Relaxed structures: La2RuFeSi4

In La2RuFeSi4, every Ru atom was replaced by Co, Ni or Os. Each began in the structure of La2RuFeSi4, and the atoms and the lattice relaxed within its symmetry.

La2RuFeSi4 (Amm2), relaxed in N12 (VASP):
{"group": "Amm2", "cell": {"a": 4.043, "b": 4.184, "c": 16.714}, "sites": [["Fe", "2a", 0, 0, 0.3545], ["La", "2a", 0, 0, 0.0012], ["La", "2b", 0.5, 0, 0.2093], ["Ru", "2b", 0.5, 0, 0.8561], ["Si", "2a", 0, 0, 0.6421], ["Si", "2a", 0, 0, 0.7902], ["Si", "2b", 0.5, 0, 0.4192], ["Si", "2b", 0.5, 0, 0.5678]]}

La2CoFeSi4 (Amm2), relaxed in PBEsol (VASP):
{"group": "Amm2", "cell": {"a": 3.989, "b": 4.092, "c": 17.048}, "sites": [["Co", "2b", 0.5, 0, 0.8553], ["Fe", "2a", 0, 0, 0.3549], ["La", "2a", 0, 0, 0.998], ["La", "2b", 0.5, 0, 0.2122], ["Si", "2a", 0, 0, 0.6428], ["Si", "2a", 0, 0, 0.7928], ["Si", "2b", 0.5, 0, 0.4175], ["Si", "2b", 0.5, 0, 0.5669]]}

La2CoFeSi4 (Amm2), relaxed in N12 (VASP):
{"group": "Amm2", "cell": {"a": 3.967, "b": 4.08, "c": 16.789}, "sites": [["Co", "2b", 0.5, 0, 0.8555], ["Fe", "2a", 0, 0, 0.3548], ["La", "2a", 0, 0, 0.9996], ["La", "2b", 0.5, 0, 0.2106], ["Si", "2a", 0, 0, 0.6426], ["Si", "2a", 0, 0, 0.7911], ["Si", "2b", 0.5, 0, 0.4191], ["Si", "2b", 0.5, 0, 0.5672]]}

La2NiFeSi4 (Amm2), spin-polarized, relaxed in PBEsol (VASP):
{"group": "Amm2", "cell": {"a": 4.022, "b": 4.125, "c": 16.94}, "sites": [["Fe", "2a", 0, 0, 0.355], ["La", "2a", 0, 0, 0.9989], ["La", "2b", 0.5, 0, 0.2116], ["Ni", "2b", 0.5, 0, 0.8554], ["Si", "2a", 0, 0, 0.6427], ["Si", "2a", 0, 0, 0.7912], ["Si", "2b", 0.5, 0, 0.4189], ["Si", "2b", 0.5, 0, 0.5667]]}

La2NiFeSi4 (Amm2), spin-polarized, relaxed in N12 (VASP):
{"group": "Amm2", "cell": {"a": 3.987, "b": 4.096, "c": 16.759}, "sites": [["Fe", "2a", 0, 0, 0.3548], ["La", "2a", 0, 0, 0.0004], ["La", "2b", 0.5, 0, 0.21], ["Ni", "2b", 0.5, 0, 0.8557], ["Si", "2a", 0, 0, 0.6425], ["Si", "2a", 0, 0, 0.7891], ["Si", "2b", 0.5, 0, 0.4208], ["Si", "2b", 0.5, 0, 0.5672]]}

La2OsFeSi4 (Amm2), relaxed in PBEsol (VASP):
{"group": "Amm2", "cell": {"a": 4.089, "b": 4.2, "c": 16.971}, "sites": [["Fe", "2a", 0, 0, 0.355], ["La", "2a", 0, 0, 0.9995], ["La", "2b", 0.5, 0, 0.2111], ["Os", "2b", 0.5, 0, 0.8555], ["Si", "2a", 0, 0, 0.642], ["Si", "2a", 0, 0, 0.7906], ["Si", "2b", 0.5, 0, 0.4185], ["Si", "2b", 0.5, 0, 0.5682]]}

La2OsFeSi4 (Amm2), relaxed in N12 (VASP):
{"group": "Amm2", "cell": {"a": 4.045, "b": 4.178, "c": 16.77}, "sites": [["Fe", "2a", 0, 0, 0.3545], ["La", "2a", 0, 0, 0.0017], ["La", "2b", 0.5, 0, 0.2089], ["Os", "2b", 0.5, 0, 0.8559], ["Si", "2a", 0, 0, 0.642], ["Si", "2a", 0, 0, 0.7896], ["Si", "2b", 0.5, 0, 0.4197], ["Si", "2b", 0.5, 0, 0.5681]]}
